Relaxed structures: Mg3Hf2TaN6

Films of Mg3Hf2TaN6 with (100) faces were cut to different thicknesses. Each has the bulk's composition, and bare surfaces. Indices refer to the conventional cell of the ordered crystal (C2/m). The in-plane lattice was held at the bulk's, and all atoms relaxed.

The (100) surface of Mg3Hf2TaN6 (C2/m), 6.6 Å film, relaxed in r2SCAN:
12
Lattice="3.1317 0 0 0 6.2806 0 0 0 17.4535" pbc="T T F"
N 1.566 1.488 6.477
Hf 0 0.046 6.588
Mg 0 3.08 6.567
N 1.566 4.721 6.628
Mg 1.566 1.564 8.727
Ta 1.566 4.704 8.727
N 0 6.252 8.668
N 0 3.156 8.785
N 1.566 4.687 10.826
Mg 0 0.047 10.886
Hf 0 3.081 10.866
N 1.566 1.639 10.976

The (100) surface of Mg3Hf2TaN6 (C2/m), 6.6 Å film, relaxed in PBEsol:
12
Lattice="3.1222 0 0 0 6.2633 0 0 0 17.4535" pbc="T T F"
N 1.561 1.481 6.482
Hf 0 0.036 6.596
Mg 0 3.066 6.567
N 1.561 4.707 6.624
Mg 1.561 1.559 8.727
Ta 1.561 4.691 8.727
N 0 6.225 8.675
N 0 3.157 8.778
N 1.561 4.675 10.829
Mg 0 0.052 10.886
Hf 0 3.083 10.857
N 1.561 1.638 10.972

The (100) surface of Mg3Hf2TaN6 (C2/m), 13.3 Å film, relaxed in r2SCAN:
24
Lattice="3.1317 0 0 0 6.2806 0 0 0 24.0786" pbc="T T F"
N 1.566 1.482 6.472
Mg 0 3.068 6.544
Hf 0 0.039 6.584
N 1.566 4.725 6.599
Mg 1.566 1.556 8.734
N 0 3.169 8.726
Ta 1.566 4.651 8.705
N 0 6.2 8.662
N 1.566 4.694 10.841
N 1.566 1.59 10.943
Hf 0 3.134 10.933
Mg 0 6.274 10.915
Hf 1.566 1.557 13.145
N 0 3.1 13.136
Mg 1.566 4.697 13.164
N 0 6.277 13.238
Mg 0 3.134 15.344
Ta 0 0.04 15.374
N 1.566 1.522 15.353
N 1.566 4.772 15.417
Mg 1.566 1.622 17.535
Hf 1.566 4.652 17.495
N 0 6.246 17.48
N 0 3.208 17.607

The (100) surface of Mg3Hf2TaN6 (C2/m), 13.3 Å film, relaxed in PBEsol:
24
Lattice="3.1222 0 0 0 6.2633 0 0 0 24.0786" pbc="T T F"
N 1.561 1.473 6.485
Hf 0 0.029 6.608
Mg 0 3.054 6.557
N 1.561 4.71 6.613
Mg 1.561 1.548 8.745
N 0 3.158 8.736
Ta 1.561 4.632 8.722
N 0 6.174 8.678
N 1.561 4.681 10.845
N 1.561 1.583 10.945
Hf 0 3.123 10.94
Mg 0 6.257 10.922
Hf 1.561 1.555 13.138
N 0 3.095 13.133
Mg 1.561 4.684 13.156
N 0 6.26 13.233
N 1.561 1.52 15.342
Mg 0 3.13 15.334
Ta 0 0.046 15.357
N 1.561 4.767 15.401
Mg 1.561 1.624 17.521
Hf 1.561 4.649 17.471
N 0 6.231 17.465
N 0 3.204 17.593

The (100) surface of Mg3Hf2TaN6 (C2/m), 19.9 Å film, relaxed in r2SCAN:
36
Lattice="3.1317 0 0 0 6.2806 0 0 0 30.7038" pbc="T T F"
N 1.566 1.486 6.458
Mg 0 3.07 6.53
Hf 0 0.043 6.569
N 1.566 4.728 6.584
N 0 6.202 8.647
Mg 1.566 1.557 8.723
N 0 3.173 8.714
Ta 1.566 4.654 8.688
N 1.566 4.691 10.82
N 1.566 1.594 10.931
Hf 0 3.129 10.925
Mg 0 6.276 10.909
N 0 3.092 13.113
N 0 0 13.206
Hf 1.566 1.551 13.152
Mg 1.566 4.693 13.153
N 1.566 1.492 15.344
Mg 0 3.127 15.352
N 1.566 4.763 15.36
Ta 0 6.267 15.352
N 0 6.254 17.498
Mg 1.566 1.561 17.551
N 0 3.162 17.591
Hf 1.566 4.703 17.552
Hf 0 3.126 19.779
N 1.566 4.66 19.773
Mg 0 6.259 19.794
N 1.566 1.563 19.884
Ta 1.566 1.6 22.016
N 0 3.081 21.989
Mg 1.566 4.697 21.981
N 0 0.052 22.057
N 1.566 1.526 24.119
Hf 0 6.212 24.135
Mg 0 3.184 24.174
N 1.566 4.768 24.246

The (100) surface of Mg3Hf2TaN6 (C2/m), 19.9 Å film, relaxed in PBEsol:
36
Lattice="3.1222 0 0 0 6.2633 0 0 0 30.7038" pbc="T T F"
N 1.561 1.474 6.484
Hf 0 0.03 6.604
Mg 0 3.053 6.556
N 1.561 4.71 6.611
Mg 1.561 1.546 8.745
N 0 3.159 8.737
Ta 1.561 4.633 8.716
N 0 6.175 8.676
N 1.561 4.676 10.838
N 1.561 1.585 10.947
Hf 0 3.117 10.942
Mg 0 6.257 10.927
N 0 3.083 13.122
Hf 1.561 1.545 13.158
Mg 1.561 4.678 13.155
N 0 6.262 13.215
N 1.561 1.484 15.345
Mg 0 3.118 15.352
N 1.561 4.753 15.359
Ta 0 6.25 15.352
Mg 1.561 1.559 17.549
Hf 1.561 4.692 17.546
N 0 6.238 17.489
N 0 3.154 17.581
Hf 0 3.12 19.762
N 1.561 4.652 19.757
Mg 0 6.244 19.777
N 1.561 1.561 19.866
N 0 0.062 22.028
Ta 1.561 1.604 21.988
N 0 3.078 21.967
Mg 1.561 4.691 21.959
N 1.561 1.527 24.093
Mg 0 3.184 24.148
Hf 0 6.207 24.1
N 1.561 4.763 24.22
